Relaxed structures: Fe5Al3B2

The amount of O in Fe5Al3B2 was varied, by putting it in place of one B atom in cells of 40 and 20 atoms. In each cell the atoms and the lattice relaxed.

Fe5Al3B2 (P4/mbm), spin-polarized, relaxed in HSE06 (doubtful):
{"group": "P4/mbm", "cell": {"a": 8.715, "c": 2.931}, "sites": [["Al", "2a", 0, 0, 0], ["Al", "4g", 0.1672, 0.6672, 0], ["B", "4g", 0.121, 0.379, 0], ["Fe", "2c", 0, 0.5, 0.5], ["Fe", "8j", 0.0696, 0.215, 0.5]]}

O substituting for B in Fe5Al3B2 (P4/mbm), 12.5% O, spin-polarized, relaxed in PBEsol:
{"group": "Amm2", "cell": {"a": 5.509, "b": 12.104, "c": 12.204}, "sites": [["Al", "2a", 0, 0, 0.3198], ["Al", "2a", 0, 0, 0.6596], ["Al", "2b", 0.5, 0, 0.32], ["Al", "2b", 0.5, 0, 0.675], ["Al", "4d", 0, 0.185, 0.0163], ["Al", "4d", 0, 0.2498, 0.7463], ["Al", "4e", 0.5, 0.1749, 0.0005], ["Al", "4e", 0.5, 0.2463, 0.7521], ["B", "2a", 0, 0, 0.1286], ["B", "2b", 0.5, 0, 0.1175], ["B", "2b", 0.5, 0, 0.8792], ["B", "4d", 0, 0.1226, 0.5028], ["B", "4e", 0.5, 0.1254, 0.4987], ["Fe", "4c", 0.2356, 0, 0.9986], ["Fe", "4c", 0.2538, 0, 0.4914], ["Fe", "8f", 0.2413, 0.1026, 0.8246], ["Fe", "8f", 0.245, 0.1765, 0.3928], ["Fe", "8f", 0.2554, 0.1718, 0.6077], ["Fe", "8f", 0.2561, 0.1065, 0.1769], ["O", "2a", 0, 0, 0.8789]]}

O substituting for B in Fe5Al3B2 (P4/mbm), 12.5% O, spin-polarized, relaxed in r2SCAN (doubtful):
{"group": "Amm2", "cell": {"a": 5.682, "b": 12.224, "c": 12.437}, "sites": [["Al", "2a", 0, 0, 0.3245], ["Al", "2a", 0, 0, 0.6491], ["Al", "2b", 0.5, 0, 0.3224], ["Al", "2b", 0.5, 0, 0.6602], ["Al", "4d", 0, 0.1852, 0.0212], ["Al", "4d", 0, 0.2409, 0.7395], ["Al", "4e", 0.5, 0.1732, 0.0153], ["Al", "4e", 0.5, 0.2416, 0.7395], ["B", "2a", 0, 0, 0.1368], ["B", "2b", 0.5, 0, 0.1256], ["B", "2b", 0.5, 0, 0.9005], ["B", "4d", 0, 0.1221, 0.4921], ["B", "4e", 0.5, 0.1224, 0.4914], ["Fe", "4c", 0.2321, 0, 0.0082], ["Fe", "4c", 0.2519, 0, 0.483], ["Fe", "8f", 0.2495, 0.1832, 0.3858], ["Fe", "8f", 0.2505, 0.1075, 0.1826], ["Fe", "8f", 0.2531, 0.1683, 0.5999], ["Fe", "8f", 0.2572, 0.1077, 0.8353], ["O", "2a", 0, 0, 0.8864]]}

O substituting for B in Fe5Al3B2 (P4/mbm), 25% O, spin-polarized, relaxed in PBEsol:
20
Lattice="0 0 2.7436 8.7037 0.1752 0 0.1752 8.7037 0" pbc="T T T"
B 5.497 1.233 0
Al 3.063 1.821 0
Al 7.195 2.931 0
B 1.131 3.277 0
Al 4.336 4.467 0
B 7.716 5.571 0
Al 1.411 5.675 0
O 2.704 6.969 0
Al 6.261 7.503 0
Al 0.203 8.6 0
Fe 4.431 0.167 1.372
Fe 6.906 0.814 1.372
Fe 0.755 1.819 1.372
Fe 5.079 2.642 1.372
Fe 2.478 3.798 1.372
Fe 8.646 4.382 1.372
Fe 6.259 5.195 1.372
Fe 4.171 6.571 1.372
Fe 8.238 6.917 1.372
Fe 2.307 8.435 1.372

O substituting for B in Fe5Al3B2 (P4/mbm), 25% O, spin-polarized, relaxed in r2SCAN (doubtful):
20
Lattice="0 0 2.7329 8.9597 0.136 0 0.136 8.9597 0" pbc="T T T"
B 5.884 1.472 0
Al 3.075 1.879 0
Al 7.48 3.068 0
B 1.03 3.281 0
Al 4.235 4.642 0
B 7.829 5.577 0
Al 1.414 5.825 0
O 2.71 7.122 0
Al 6.427 7.623 0
Al 0.23 8.647 0
Fe 4.74 0.328 1.366
Fe 7.235 0.806 1.366
Fe 0.662 1.777 1.366
Fe 5.217 2.823 1.366
Fe 2.41 3.819 1.366
Fe 8.878 4.466 1.366
Fe 6.325 5.21 1.366
Fe 4.323 6.899 1.366
Fe 8.367 6.958 1.366
Fe 2.487 8.735 1.366
